Relaxed structures: Y2Ru3Cu

One point defect at a time was put into Y2Ru3Cu: Y-on-Cu antisite; Ru vacancy; Cu-on-Ru antisite. The perfect cell has 24 atoms. Its lattice was held, and the atoms relaxed.

A neutral Y-on-Cu antisite in Y2Ru3Cu (R-3m), 24-atom cell, relaxed in r2SCAN (VASP):
{"group": "R-3m", "cell": {"a": 10.501, "c": 13.058}, "sites": [["Cu", "9e", 0, 0.5, 0], ["Ru", "18g", 0, 0.2516, 0.5], ["Ru", "18h", 0.0873, 0.1746, 0.1706], ["Y", "3a", 0, 0, 0], ["Y", "6c", 0, 0, 0.3815], ["Y", "18h", 0.0131, 0.5065, 0.3782]]}

A neutral Y-on-Cu antisite in Y2Ru3Cu (R-3m), 24-atom cell, relaxed in PBEsol (VASP):
{"group": "R-3m", "cell": {"a": 10.418, "c": 12.92}, "sites": [["Cu", "9e", 0, 0.5, 0], ["Ru", "18g", 0, 0.2509, 0.5], ["Ru", "18h", 0.0868, 0.1736, 0.1707], ["Y", "3a", 0, 0, 0], ["Y", "6c", 0, 0, 0.3807], ["Y", "18h", 0.0124, 0.5062, 0.3778]]}

A neutral Ru vacancy in Y2Ru3Cu (R-3m), 24-atom cell, relaxed in r2SCAN (VASP):
{"group": "C2/m", "cell": {"a": 10.609, "b": 10.501, "c": 7.463, "beta": 90.82}, "sites": [["Cu", "4h", 0, 0.2486, 0.5], ["Cu", "4i", 0.2464, 0.5, 0.9964], ["Ru", "2b", 0, 0.5, 0], ["Ru", "4f", 0.25, 0.25, 0.5], ["Ru", "8j", 0.1254, 0.3728, 0.2473], ["Ru", "8j", 0.1257, 0.1187, 0.2496], ["Y", "4i", 0.1263, 0.5, 0.6207], ["Y", "4i", 0.1286, 0, 0.6198], ["Y", "8j", 0.1221, 0.2478, 0.8794]]}

A neutral Ru vacancy in Y2Ru3Cu (R-3m), 24-atom cell, relaxed in PBEsol (VASP):
{"group": "C2/m", "cell": {"a": 10.506, "b": 10.418, "c": 7.398, "beta": 90.68}, "sites": [["Cu", "4h", 0, 0.2484, 0.5], ["Cu", "4i", 0.247, 0.5, 0.9972], ["Ru", "2b", 0, 0.5, 0], ["Ru", "4f", 0.25, 0.25, 0.5], ["Ru", "8j", 0.1252, 0.1193, 0.2488], ["Ru", "8j", 0.1253, 0.3727, 0.2476], ["Y", "4i", 0.1261, 0.5, 0.6216], ["Y", "4i", 0.1279, 0, 0.6203], ["Y", "8j", 0.1227, 0.2479, 0.8787]]}

A neutral Cu-on-Ru antisite in Y2Ru3Cu (R-3m), 24-atom cell, relaxed in r2SCAN (VASP):
{"group": "C2/m", "cell": {"a": 10.609, "b": 10.501, "c": 7.463, "beta": 90.82}, "sites": [["Cu", "2a", 0, 0, 0], ["Cu", "4h", 0, 0.2497, 0.5], ["Cu", "4i", 0.2497, 0.5, 0.9986], ["Ru", "2b", 0, 0.5, 0], ["Ru", "4f", 0.25, 0.25, 0.5], ["Ru", "8j", 0.1262, 0.3751, 0.2499], ["Ru", "8j", 0.1263, 0.1206, 0.2522], ["Y", "4i", 0.1267, 0.5, 0.6209], ["Y", "4i", 0.1274, 0, 0.6219], ["Y", "8j", 0.1216, 0.2501, 0.8793]]}

A neutral Cu-on-Ru antisite in Y2Ru3Cu (R-3m), 24-atom cell, relaxed in PBEsol (VASP):
{"group": "C2/m", "cell": {"a": 10.506, "b": 10.418, "c": 7.398, "beta": 90.68}, "sites": [["Cu", "2a", 0, 0, 0], ["Cu", "4h", 0, 0.2497, 0.5], ["Cu", "4i", 0.2497, 0.5, 0.9988], ["Ru", "2b", 0, 0.5, 0], ["Ru", "4f", 0.25, 0.25, 0.5], ["Ru", "8j", 0.126, 0.3747, 0.2496], ["Ru", "8j", 0.126, 0.1212, 0.2514], ["Y", "4i", 0.1263, 0.5, 0.6218], ["Y", "4i", 0.1269, 0, 0.6217], ["Y", "8j", 0.1223, 0.2499, 0.8784]]}
